Crystal record: LaRhGa (Amm2)

LaRhGa was built from LaPdGa (Imm2) by replacing Pd by Rh.

r2SCAN: meta-GGA DFT (our DFT code), gave the structure
PBEsol: plane-wave DFT (our DFT code), relaxed for itself

Computing times, on virtual CPUs of a shared AMD EPYC server
Method | k-points | One run
r2SCAN (our DFT code) | 10×10×10 | 2.6 min on 1 CPU
PBEsol (our DFT code) | 10×10×10 | 76 s on 1 CPU
r2SCAN+SOC (our DFT code) | 10×10×10 | 95 s on 4 CPUs
r2SCAN-L (VASP) | 10×10×10 | not given
HSE06 (our DFT code) | 8×8×8 | 1.9 min on 8 CPUs
HISS (our DFT code) | 8×8×8 | 2.1 min on 8 CPUs
One run is the wall time to compute the 6-atom cell from scratch, at fixed geometry with those k-points, plus any analysis of its bands, orbitals and charges, which differs between methods.

The cell's proportions changed by 28% as it relaxed. The plasma energy is the unscreened one, from the bands' slopes on the Fermi surface, which was sampled on a fine grid of its own, and not on the k-mesh. It is not the plasmon's energy, which is shifted by transitions between bands. Among metals that have been measured, Drude fits to optical data mostly come within 10% of such values for simple and noble metals. They are up to about 40% lower for transition metals and their compounds, and lower still for strongly correlated ones. The mean over directions is a root mean square. The resistivity is only the part that phonons cause in a perfect, ordered crystal, by the Boltzmann equation with harmonic phonons and no thermal expansion. In tests, half of 74 compounds measured 1.1 to 2 times r2SCAN's value, or 1.2 to 2.1 times PBEsol's, in part from their defects. A quarter measured more, carbides often several times as much, and a few about a third less than was computed. With a mean free path under about 3 nm a real metal's resistivity begins to saturate. That is left out, and may be why PBEsol puts titanium's and vanadium's about 25% high. Vanadium's is 60% high in r2SCAN, which makes its coupling too strong. The mean over directions is the inverse of the mean conductivity, and is near a polycrystal's value.

The crystal is orthorhombic (Amm2). Its 6-atom cell in POSCAR format:
LaRhGa
1.0
-1.961 4.1979 4.1134
1.961 -4.1979 4.1134
1.961 4.1979 -4.1134
Ga Rh La
2 2 2
Direct
0.5341 0.2841 0.25
0.0341 0.2841 0.75
0.8409 0.5909 0.25
0.3409 0.5909 0.75
0.9785 0.9785 0
0.4785 0.9785 0.5

Formation energy (eV/atom): r2SCAN gives −0.823, PBEsol gives −0.728
Volume per atom (Å³): r2SCAN gives 22.57, PBEsol gives 21.80
Resistivity from phonons at 300 K (mean over directions), in μΩ cm: r2SCAN gives 48.8, PBEsol gives 49.4
Drude plasma energy (mean over directions), in eV: r2SCAN gives 4.58, PBEsol gives 4.48

It has no band gap in r2SCAN. It has none in HSE06 or HISS either.

At 0 K, r2SCAN finds no imaginary vibration in a supercell of 144 atoms.